Relaxed structures: Sc5InN6

In Sc5InN6, one In atom in 4 was replaced by Si or Sn. All runs used one cell of 48 atoms, in which the atoms and the lattice relaxed.

Si substituting for In in Sc5InN6 (P-3m1), 1 in 4, relaxed in LDA (VASP):
{"group": "P-3m1", "cell": {"a": 6.291, "c": 15.297}, "sites": [["In", "3f", 0, 0.5, 0.5], ["N", "2c", 0, 0, 0.2495], ["N", "2d", "1/3", "2/3", 0.0836], ["N", "2d", "1/3", "2/3", 0.5882], ["N", "6i", 0.0058, 0.5029, 0.2532], ["N", "6i", 0.1499, 0.2998, 0.4218], ["N", "6i", 0.1672, 0.3344, 0.9157], ["Sc", "1a", 0, 0, 0], ["Sc", "2d", "1/3", "2/3", 0.3322], ["Sc", "2d", "1/3", "2/3", 0.8343], ["Sc", "3e", 0, 0.5, 0], ["Sc", "6i", 0.1661, 0.3323, 0.6671], ["Sc", "6i", 0.1665, 0.333, 0.166], ["Si", "1b", 0, 0, 0.5]]}

Sn substituting for In in Sc5InN6 (P-3m1), 1 in 4, relaxed in LDA (VASP):
{"group": "P-3m1", "cell": {"a": 6.324, "c": 15.405}, "sites": [["In", "3f", 0, 0.5, 0.5], ["N", "2c", 0, 0, 0.2489], ["N", "2d", "1/3", "2/3", 0.0832], ["N", "2d", "1/3", "2/3", 0.5883], ["N", "6i", 0.0019, 0.501, 0.2502], ["N", "6i", 0.1625, 0.3251, 0.4146], ["N", "6i", 0.1669, 0.3338, 0.9167], ["Sc", "1a", 0, 0, 0], ["Sc", "2d", "1/3", "2/3", 0.3302], ["Sc", "2d", "1/3", "2/3", 0.836], ["Sc", "3e", 0, 0.5, 0], ["Sc", "6i", 0.1666, 0.3332, 0.1645], ["Sc", "6i", 0.1675, 0.3351, 0.6706], ["Sn", "1b", 0, 0, 0.5]]}
